Relaxed structures: Mg3Rh3Ge

In Mg3Rh3Ge, one Mg atom in 12 was replaced by Zn or In. All runs used one cell of 28 atoms, in which the atoms and the lattice relaxed.

Mg3Rh3Ge (R-3m), relaxed in r2SCAN+rVV10:
{"group": "R-3m", "cell": {"a": 8.434, "c": 5.391}, "sites": [["Ge", "3b", 0, 0, 0.5], ["Mg", "9d", 0, 0.5, 0.5], ["Rh", "9e", 0, 0.5, 0]]}

Zn substituting for Mg in Mg3Rh3Ge (R-3m), 1 in 12, relaxed in r2SCAN:
{"group": "C2/m", "cell": {"a": 14.675, "b": 8.409, "c": 8.696, "beta": 124.23}, "sites": [["Ge", "2a", 0, 0, 0], ["Ge", "2d", 0, 0.5, 0.5], ["Ge", "4i", 0.2469, 0, 0.7474], ["Mg", "2c", 0, 0, 0.5], ["Mg", "4e", 0.25, 0.25, 0], ["Mg", "4f", 0.25, 0.25, 0.5], ["Mg", "4i", 0.2467, 0, 0.2498], ["Mg", "8j", 0.0009, 0.2539, 0.7522], ["Rh", "4i", 0.1233, 0, 0.8749], ["Rh", "4i", 0.1245, 0.5, 0.3719], ["Rh", "8j", 0.1243, 0.2569, 0.1234], ["Rh", "8j", 0.1249, 0.2513, 0.6249], ["Zn", "2b", 0, 0.5, 0]]}

Zn substituting for Mg in Mg3Rh3Ge (R-3m), 1 in 12, relaxed in PBEsol:
{"group": "C2/m", "cell": {"a": 14.627, "b": 8.381, "c": 8.681, "beta": 124.21}, "sites": [["Ge", "2a", 0, 0, 0], ["Ge", "2d", 0, 0.5, 0.5], ["Ge", "4i", 0.2473, 0, 0.7479], ["Mg", "2c", 0, 0, 0.5], ["Mg", "4e", 0.25, 0.25, 0], ["Mg", "4f", 0.25, 0.25, 0.5], ["Mg", "4i", 0.2466, 0, 0.25], ["Mg", "8j", 0.0011, 0.254, 0.7523], ["Rh", "4i", 0.1233, 0, 0.8749], ["Rh", "4i", 0.1243, 0.5, 0.3714], ["Rh", "8j", 0.1241, 0.257, 0.1232], ["Rh", "8j", 0.1249, 0.2513, 0.6248], ["Zn", "2b", 0, 0.5, 0]]}

Zn substituting for Mg in Mg3Rh3Ge (R-3m), 1 in 12, relaxed in r2SCAN+rVV10:
{"group": "C2/m", "cell": {"a": 14.635, "b": 8.387, "c": 8.666, "beta": 124.27}, "sites": [["Ge", "2a", 0, 0, 0], ["Ge", "2d", 0, 0.5, 0.5], ["Ge", "4i", 0.247, 0, 0.7475], ["Mg", "2c", 0, 0, 0.5], ["Mg", "4e", 0.25, 0.25, 0], ["Mg", "4f", 0.25, 0.25, 0.5], ["Mg", "4i", 0.2467, 0, 0.2499], ["Mg", "8j", 0.0009, 0.2538, 0.7522], ["Rh", "4i", 0.1233, 0, 0.8749], ["Rh", "4i", 0.1244, 0.5, 0.3717], ["Rh", "8j", 0.1243, 0.2568, 0.1234], ["Rh", "8j", 0.1249, 0.2513, 0.6249], ["Zn", "2b", 0, 0.5, 0]]}

In substituting for Mg in Mg3Rh3Ge (R-3m), 1 in 12, relaxed in r2SCAN:
{"group": "C2/m", "cell": {"a": 14.679, "b": 8.496, "c": 8.712, "beta": 123.89}, "sites": [["Ge", "2a", 0, 0, 0], ["Ge", "2d", 0, 0.5, 0.5], ["Ge", "4i", 0.2435, 0.5, 0.2412], ["In", "2c", 0, 0, 0.5], ["Mg", "2b", 0, 0.5, 0], ["Mg", "4e", 0.25, 0.25, 0], ["Mg", "4f", 0.25, 0.25, 0.5], ["Mg", "4i", 0.2491, 0, 0.2503], ["Mg", "8j", 0.0009, 0.2524, 0.7516], ["Rh", "4i", 0.1249, 0.5, 0.3757], ["Rh", "4i", 0.1252, 0, 0.8759], ["Rh", "8j", 0.1247, 0.2491, 0.1246], ["Rh", "8j", 0.1263, 0.2504, 0.626]]}

In substituting for Mg in Mg3Rh3Ge (R-3m), 1 in 12, relaxed in PBEsol:
{"group": "C2/m", "cell": {"a": 14.632, "b": 8.466, "c": 8.697, "beta": 123.87}, "sites": [["Ge", "2a", 0, 0, 0], ["Ge", "2d", 0, 0.5, 0.5], ["Ge", "4i", 0.244, 0.5, 0.2417], ["In", "2c", 0, 0, 0.5], ["Mg", "2b", 0, 0.5, 0], ["Mg", "4e", 0.25, 0.25, 0], ["Mg", "4f", 0.25, 0.25, 0.5], ["Mg", "4i", 0.2491, 0, 0.2503], ["Mg", "8j", 0.0009, 0.2524, 0.7516], ["Rh", "4i", 0.125, 0.5, 0.3757], ["Rh", "4i", 0.1251, 0, 0.8755], ["Rh", "8j", 0.1247, 0.2491, 0.1246], ["Rh", "8j", 0.1262, 0.2503, 0.6259]]}

In substituting for Mg in Mg3Rh3Ge (R-3m), 1 in 12, relaxed in r2SCAN+rVV10:
{"group": "C2/m", "cell": {"a": 14.638, "b": 8.474, "c": 8.682, "beta": 123.92}, "sites": [["Ge", "2a", 0, 0, 0], ["Ge", "2d", 0, 0.5, 0.5], ["Ge", "4i", 0.2437, 0.5, 0.2413], ["In", "2c", 0, 0, 0.5], ["Mg", "2b", 0, 0.5, 0], ["Mg", "4e", 0.25, 0.25, 0], ["Mg", "4f", 0.25, 0.25, 0.5], ["Mg", "4i", 0.2491, 0, 0.2504], ["Mg", "8j", 0.0009, 0.2524, 0.7516], ["Rh", "4i", 0.125, 0.5, 0.3756], ["Rh", "4i", 0.1253, 0, 0.8759], ["Rh", "8j", 0.1247, 0.2491, 0.1246], ["Rh", "8j", 0.1264, 0.2505, 0.6261]]}
